Relaxed structures: CuGaTe2

In CuGaTe2, one Ga atom in 10 was replaced by Cr, Mo or Pd. All runs used one cell of 40 atoms, in which the atoms and the lattice relaxed.

CuGaTe2 (started in I-42d), relaxed in HSEsol (VASP):
{"group": "I-4", "cell": {"a": 5.975, "c": 11.904}, "sites": [["Cu", "2a", 0, 0, 0], ["Cu", "2c", 0, 0.5, 0.25], ["Ga", "2b", 0, 0, 0.5], ["Ga", "2d", 0, 0.5, 0.75], ["Te", "8g", 0.241, 0.2501, 0.1251]]}

Cr substituting for Ga in CuGaTe2 (I-42d), 1 in 10, spin-polarized, relaxed in r2SCAN (our DFT code):
{"group": "I-4", "cell": {"a": 13.472, "c": 12.055}, "sites": [["Cr", "2b", 0, 0, 0.5], ["Cu", "2a", 0, 0, 0], ["Cu", "2c", 0, 0.5, 0.25], ["Cu", "8g", 0.0993, 0.7008, 0.4993], ["Cu", "8g", 0.1019, 0.2004, 0.7521], ["Ga", "2d", 0, 0.5, 0.75], ["Ga", "8g", 0.0975, 0.2007, 0.2493], ["Ga", "8g", 0.1002, 0.7001, 0.9996], ["Te", "8g", 0.0455, 0.8523, 0.8748], ["Te", "8g", 0.0479, 0.3446, 0.6256], ["Te", "8g", 0.0524, 0.3556, 0.1237], ["Te", "8g", 0.0552, 0.8474, 0.3733], ["Te", "8g", 0.2466, 0.7472, 0.6244]]}

Cr substituting for Ga in CuGaTe2 (I-42d), 1 in 10, spin-polarized, relaxed in PBEsol (our DFT code):
{"group": "I-4", "cell": {"a": 13.36, "c": 11.963}, "sites": [["Cr", "2b", 0, 0, 0.5], ["Cu", "2a", 0, 0, 0], ["Cu", "2c", 0, 0.5, 0.25], ["Cu", "8g", 0.1001, 0.7007, 0.4996], ["Cu", "8g", 0.1015, 0.2001, 0.7507], ["Ga", "2d", 0, 0.5, 0.75], ["Ga", "8g", 0.0973, 0.2002, 0.2503], ["Ga", "8g", 0.0998, 0.7002, 0.9996], ["Te", "8g", 0.0439, 0.8531, 0.8743], ["Te", "8g", 0.047, 0.3434, 0.625], ["Te", "8g", 0.0534, 0.3565, 0.1243], ["Te", "8g", 0.0559, 0.8491, 0.3765], ["Te", "8g", 0.2455, 0.2533, 0.875]]}

Cr substituting for Ga in CuGaTe2 (I-42d), 1 in 10, spin-polarized, relaxed in HSE06 (our DFT code):
{"group": "I-4", "cell": {"a": 13.507, "c": 12.123}, "sites": [["Cr", "2b", 0, 0, 0.5], ["Cu", "2a", 0, 0, 0], ["Cu", "2c", 0, 0.5, 0.25], ["Cu", "8g", 0.0982, 0.7042, 0.4983], ["Cu", "8g", 0.1018, 0.2018, 0.7546], ["Ga", "2d", 0, 0.5, 0.75], ["Ga", "8g", 0.0986, 0.2007, 0.2472], ["Ga", "8g", 0.0999, 0.6986, 0.0001], ["Te", "8g", 0.0472, 0.8506, 0.8765], ["Te", "8g", 0.0482, 0.346, 0.6258], ["Te", "8g", 0.0532, 0.3548, 0.1231], ["Te", "8g", 0.0534, 0.8498, 0.3687], ["Te", "8g", 0.247, 0.7501, 0.6235]]}

Cr substituting for Ga in CuGaTe2 (I-42d), 1 in 10, spin-polarized, relaxed in HSEsol (VASP):
{"group": "I-4", "cell": {"a": 13.316, "c": 11.987}, "sites": [["Cr", "2b", 0, 0, 0.5], ["Cu", "2a", 0, 0, 0], ["Cu", "2c", 0, 0.5, 0.25], ["Cu", "8g", 0.0981, 0.7044, 0.4984], ["Cu", "8g", 0.1019, 0.202, 0.7549], ["Ga", "2d", 0, 0.5, 0.75], ["Ga", "8g", 0.0986, 0.2007, 0.2471], ["Ga", "8g", 0.0998, 0.6984, 0.0002], ["Te", "8g", 0.0463, 0.8509, 0.8765], ["Te", "8g", 0.0478, 0.345, 0.6259], ["Te", "8g", 0.0538, 0.3558, 0.123], ["Te", "8g", 0.0543, 0.8497, 0.3686], ["Te", "8g", 0.2465, 0.7495, 0.6234]]}

Mo substituting for Ga in CuGaTe2 (I-42d), 1 in 10, spin-polarized, relaxed in r2SCAN (our DFT code):
{"group": "I-4", "cell": {"a": 13.472, "c": 12.054}, "sites": [["Cu", "2a", 0, 0, 0], ["Cu", "2c", 0, 0.5, 0.25], ["Cu", "8g", 0.1005, 0.1992, 0.7512], ["Cu", "8g", 0.1009, 0.7001, 0.5021], ["Ga", "2d", 0, 0.5, 0.75], ["Ga", "8g", 0.0984, 0.2018, 0.2493], ["Ga", "8g", 0.0993, 0.6997, 0.999], ["Mo", "2b", 0, 0, 0.5], ["Te", "8g", 0.0459, 0.8525, 0.8746], ["Te", "8g", 0.0479, 0.3448, 0.626], ["Te", "8g", 0.053, 0.3563, 0.1233], ["Te", "8g", 0.0545, 0.8485, 0.3767], ["Te", "8g", 0.2463, 0.2509, 0.8747]]}

Mo substituting for Ga in CuGaTe2 (I-42d), 1 in 10, spin-polarized, relaxed in PBEsol (our DFT code):
{"group": "I-4", "cell": {"a": 13.36, "c": 11.985}, "sites": [["Cu", "2a", 0, 0, 0], ["Cu", "2c", 0, 0.5, 0.25], ["Cu", "8g", 0.1006, 0.1993, 0.7511], ["Cu", "8g", 0.1012, 0.7004, 0.5026], ["Ga", "2d", 0, 0.5, 0.75], ["Ga", "8g", 0.0976, 0.2017, 0.2497], ["Ga", "8g", 0.0988, 0.6996, 0.9987], ["Mo", "2b", 0, 0, 0.5], ["Te", "8g", 0.0444, 0.8534, 0.8744], ["Te", "8g", 0.0471, 0.3433, 0.626], ["Te", "8g", 0.0541, 0.3578, 0.1233], ["Te", "8g", 0.0561, 0.8492, 0.3784], ["Te", "8g", 0.2452, 0.251, 0.8746]]}

Mo substituting for Ga in CuGaTe2 (I-42d), 1 in 10, spin-polarized, relaxed in HSE06 (our DFT code):
{"group": "I-4", "cell": {"a": 13.538, "c": 12.075}, "sites": [["Cu", "2a", 0, 0, 0], ["Cu", "2c", 0, 0.5, 0.25], ["Cu", "8g", 0.1001, 0.1995, 0.7511], ["Cu", "8g", 0.1009, 0.7002, 0.5019], ["Ga", "2d", 0, 0.5, 0.75], ["Ga", "8g", 0.0993, 0.6997, 0.9991], ["Ga", "8g", 0.0995, 0.2017, 0.2491], ["Mo", "2b", 0, 0, 0.5], ["Te", "8g", 0.0477, 0.8517, 0.8748], ["Te", "8g", 0.0486, 0.3467, 0.6256], ["Te", "8g", 0.052, 0.8489, 0.3758], ["Te", "8g", 0.0522, 0.3541, 0.1235], ["Te", "8g", 0.2476, 0.25, 0.8748]]}

Mo substituting for Ga in CuGaTe2 (I-42d), 1 in 10, spin-polarized, relaxed in HSEsol (VASP):
{"group": "I-4", "cell": {"a": 13.344, "c": 11.935}, "sites": [["Cu", "2a", 0, 0, 0], ["Cu", "2c", 0, 0.5, 0.25], ["Cu", "8g", 0.1002, 0.1995, 0.7512], ["Cu", "8g", 0.1009, 0.7004, 0.5021], ["Ga", "2d", 0, 0.5, 0.75], ["Ga", "8g", 0.0992, 0.6997, 0.999], ["Ga", "8g", 0.0993, 0.2019, 0.249], ["Mo", "2b", 0, 0, 0.5], ["Te", "8g", 0.0469, 0.8522, 0.8747], ["Te", "8g", 0.0482, 0.3457, 0.6257], ["Te", "8g", 0.0527, 0.3552, 0.1233], ["Te", "8g", 0.0531, 0.8485, 0.3758], ["Te", "8g", 0.247, 0.2504, 0.8748]]}

Pd substituting for Ga in CuGaTe2 (I-42d), 1 in 10, relaxed in r2SCAN (our DFT code):
{"group": "I-4", "cell": {"a": 13.399, "c": 12.111}, "sites": [["Cu", "2a", 0, 0, 0], ["Cu", "2c", 0, 0.5, 0.25], ["Cu", "8g", 0.0984, 0.7046, 0.4977], ["Cu", "8g", 0.1036, 0.2, 0.7534], ["Ga", "2d", 0, 0.5, 0.75], ["Ga", "8g", 0.0952, 0.1996, 0.2492], ["Ga", "8g", 0.0996, 0.6988, 0], ["Pd", "2b", 0, 0, 0.5], ["Te", "8g", 0.0448, 0.8516, 0.8755], ["Te", "8g", 0.0473, 0.3435, 0.6259], ["Te", "8g", 0.0546, 0.3566, 0.1236], ["Te", "8g", 0.0556, 0.8519, 0.3733], ["Te", "8g", 0.246, 0.7491, 0.624]]}

Pd substituting for Ga in CuGaTe2 (I-42d), 1 in 10, relaxed in PBEsol (our DFT code):
{"group": "I-4", "cell": {"a": 13.294, "c": 12.034}, "sites": [["Cu", "2a", 0, 0, 0], ["Cu", "2c", 0, 0.5, 0.25], ["Cu", "8g", 0.0987, 0.7042, 0.4983], ["Cu", "8g", 0.1035, 0.2003, 0.753], ["Ga", "2d", 0, 0.5, 0.75], ["Ga", "8g", 0.0945, 0.1995, 0.2497], ["Ga", "8g", 0.0994, 0.6989, 0], ["Pd", "2b", 0, 0, 0.5], ["Te", "8g", 0.0434, 0.8524, 0.8751], ["Te", "8g", 0.0467, 0.3422, 0.6257], ["Te", "8g", 0.0554, 0.3578, 0.1238], ["Te", "8g", 0.057, 0.8522, 0.375], ["Te", "8g", 0.2454, 0.7479, 0.6243]]}
